Relaxed structures: KSrFe4As4

A uniaxial stress strained KSrFe4As4 along [001]. Positive strain is tensile. Indices refer to the conventional cell of the ordered crystal (C2/m). On the tetragonal axes of the simpler crystal in which K and Sr aren't told apart, [001] is of the type <100>. The atoms and the rest of the lattice relaxed, so that the only stress is the imposed one.

KSrFe4As4 (C2/m), relaxed in LAK (VASP):
{"group": "C2/m", "cell": {"a": 13.227, "b": 3.909, "c": 7.796, "beta": 106.97}, "sites": [["As", "4i", 0.1493, 0.5, 0.8282], ["As", "4i", 0.1533, 0.5, 0.3241], ["Fe", "4i", 0.2479, 0, 0.876], ["Fe", "4i", 0.2487, 0.5, 0.6263], ["K", "2c", 0, 0, 0.5], ["Sr", "2a", 0, 0, 0]]}

KSrFe4As4 (C2/m), relaxed in PBE (CP2K):
{"group": "C2/m", "cell": {"a": 13.246, "b": 3.893, "c": 7.763, "beta": 106.96}, "sites": [["As", "4i", 0.1465, 0.5, 0.8265], ["As", "4i", 0.1505, 0.5, 0.3226], ["Fe", "4i", 0.2478, 0, 0.876], ["Fe", "4i", 0.2486, 0.5, 0.6264], ["K", "2c", 0, 0, 0.5], ["Sr", "2a", 0, 0, 0]]}

KSrFe4As4 (C2/m), -0.5% uniaxial strain along [001], relaxed in PBEsol (GPAW):
{"group": "C2/m", "cell": {"a": 12.889, "b": 3.846, "c": 7.631, "beta": 107.19}, "sites": [["As", "4i", 0.1454, 0.5, 0.825], ["As", "4i", 0.1487, 0.5, 0.3222], ["Fe", "4i", 0.2478, 0, 0.8758], ["Fe", "4i", 0.2494, 0.5, 0.6265], ["K", "2c", 0, 0, 0.5], ["Sr", "2a", 0, 0, 0]]}

KSrFe4As4 (C2/m), -0.5% uniaxial strain along [001], relaxed in PBE (CP2K):
{"group": "C2/m", "cell": {"a": 13.292, "b": 3.893, "c": 7.722, "beta": 106.8}, "sites": [["As", "4i", 0.1463, 0.5, 0.8264], ["As", "4i", 0.1504, 0.5, 0.3224], ["Fe", "4i", 0.2473, 0, 0.876], ["Fe", "4i", 0.2488, 0.5, 0.6266], ["K", "2c", 0, 0, 0.5], ["Sr", "2a", 0, 0, 0]]}

KSrFe4As4 (C2/m), +0.5% uniaxial strain along [001], relaxed in PBEsol (GPAW) (doubtful):
{"group": "C2/m", "cell": {"a": 12.801, "b": 3.845, "c": 7.708, "beta": 107.5}, "sites": [["As", "4i", 0.1457, 0.5, 0.825], ["As", "4i", 0.1489, 0.5, 0.3224], ["Fe", "4i", 0.2487, 0, 0.8761], ["Fe", "4i", 0.2488, 0.5, 0.6261], ["K", "2c", 0, 0, 0.5], ["Sr", "2a", 0, 0, 0]]}

KSrFe4As4 (C2/m), +0.5% uniaxial strain along [001], relaxed in PBE (CP2K):
{"group": "C2/m", "cell": {"a": 13.204, "b": 3.894, "c": 7.8, "beta": 107.1}, "sites": [["As", "4i", 0.1467, 0.5, 0.8264], ["As", "4i", 0.1506, 0.5, 0.3227], ["Fe", "4i", 0.2482, 0, 0.8762], ["Fe", "4i", 0.2483, 0.5, 0.6262], ["K", "2c", 0, 0, 0.5], ["Sr", "2a", 0, 0, 0]]}

KSrFe4As4 (C2/m), +1% uniaxial strain along [001], relaxed in PBEsol (GPAW) (doubtful):
{"group": "C2/m", "cell": {"a": 12.758, "b": 3.848, "c": 7.746, "beta": 107.65}, "sites": [["As", "4i", 0.146, 0.5, 0.8251], ["As", "4i", 0.149, 0.5, 0.3225], ["Fe", "4i", 0.2485, 0.5, 0.6258], ["Fe", "4i", 0.2491, 0, 0.8761], ["K", "2c", 0, 0, 0.5], ["Sr", "2a", 0, 0, 0]]}

KSrFe4As4 (C2/m), +1% uniaxial strain along [001], relaxed in LAK (VASP):
{"group": "C2/m", "cell": {"a": 13.149, "b": 3.907, "c": 7.875, "beta": 107.27}, "sites": [["As", "4i", 0.1501, 0.5, 0.8279], ["As", "4i", 0.153, 0.5, 0.3243], ["Fe", "4i", 0.2484, 0.5, 0.6254], ["Fe", "4i", 0.2493, 0, 0.8761], ["K", "2c", 0, 0, 0.5], ["Sr", "2a", 0, 0, 0]]}

KSrFe4As4 (C2/m), +1% uniaxial strain along [001], relaxed in PBE (CP2K):
{"group": "C2/m", "cell": {"a": 13.157, "b": 3.895, "c": 7.838, "beta": 107.25}, "sites": [["As", "4i", 0.1468, 0.5, 0.8264], ["As", "4i", 0.1507, 0.5, 0.3228], ["Fe", "4i", 0.2481, 0.5, 0.626], ["Fe", "4i", 0.2486, 0, 0.8763], ["K", "2c", 0, 0, 0.5], ["Sr", "2a", 0, 0, 0]]}

KSrFe4As4 (C2/m), +1% uniaxial strain along [001], other dimensions held, relaxed in PBEsol (GPAW) (doubtful):
{"group": "C2/m", "cell": {"a": 12.857, "b": 3.847, "c": 7.746, "beta": 107.51}, "sites": [["As", "4i", 0.1464, 0.5, 0.8254], ["As", "4i", 0.1496, 0.5, 0.3227], ["Fe", "4i", 0.2484, 0.5, 0.6259], ["Fe", "4i", 0.249, 0, 0.8762], ["K", "2c", 0, 0, 0.5], ["Sr", "2a", 0, 0, 0]]}

KSrFe4As4 (C2/m), +1% uniaxial strain along [001], other dimensions held, relaxed in PBE (CP2K):
{"group": "C2/m", "cell": {"a": 13.258, "b": 3.893, "c": 7.838, "beta": 107.11}, "sites": [["As", "4i", 0.1472, 0.5, 0.8269], ["As", "4i", 0.1512, 0.5, 0.3229], ["Fe", "4i", 0.248, 0.5, 0.626], ["Fe", "4i", 0.2485, 0, 0.8763], ["K", "2c", 0, 0, 0.5], ["Sr", "2a", 0, 0, 0]]}
